Relaxed structures: Ge3Si7

Hydrostatic pressure was applied to Ge3Si7. The atoms and the lattice relaxed at each pressure.

Ge3Si7 (Imm2), at 2 GPa, relaxed in PBEsol:
{"group": "Imm2", "cell": {"a": 3.86, "b": 3.863, "c": 27.251}, "sites": [["Ge", "2a", 0, 0, 0.901], ["Ge", "2b", 0, 0.5, 0.348], ["Ge", "2b", 0, 0.5, 0.551], ["Si", "2a", 0, 0, 0.1019], ["Si", "2a", 0, 0, 0.2974], ["Si", "2a", 0, 0, 0.5002], ["Si", "2a", 0, 0, 0.6996], ["Si", "2b", 0, 0.5, 0.1506], ["Si", "2b", 0, 0.5, 0.7486], ["Si", "2b", 0, 0.5, 0.9516]]}

Ge3Si7 (Imm2), at 4 GPa, relaxed in PBEsol:
{"group": "Imm2", "cell": {"a": 3.835, "b": 3.837, "c": 27.063}, "sites": [["Ge", "2a", 0, 0, 0.901], ["Ge", "2b", 0, 0.5, 0.348], ["Ge", "2b", 0, 0.5, 0.551], ["Si", "2a", 0, 0, 0.1019], ["Si", "2a", 0, 0, 0.2974], ["Si", "2a", 0, 0, 0.5002], ["Si", "2a", 0, 0, 0.6996], ["Si", "2b", 0, 0.5, 0.1506], ["Si", "2b", 0, 0.5, 0.7486], ["Si", "2b", 0, 0.5, 0.9516]]}

Ge3Si7 (Imm2), at 6 GPa, relaxed in PBEsol:
{"group": "Imm2", "cell": {"a": 3.811, "b": 3.814, "c": 26.891}, "sites": [["Ge", "2a", 0, 0, 0.901], ["Ge", "2b", 0, 0.5, 0.348], ["Ge", "2b", 0, 0.5, 0.551], ["Si", "2a", 0, 0, 0.1019], ["Si", "2a", 0, 0, 0.2975], ["Si", "2a", 0, 0, 0.5002], ["Si", "2a", 0, 0, 0.6996], ["Si", "2b", 0, 0.5, 0.1506], ["Si", "2b", 0, 0.5, 0.7486], ["Si", "2b", 0, 0.5, 0.9516]]}
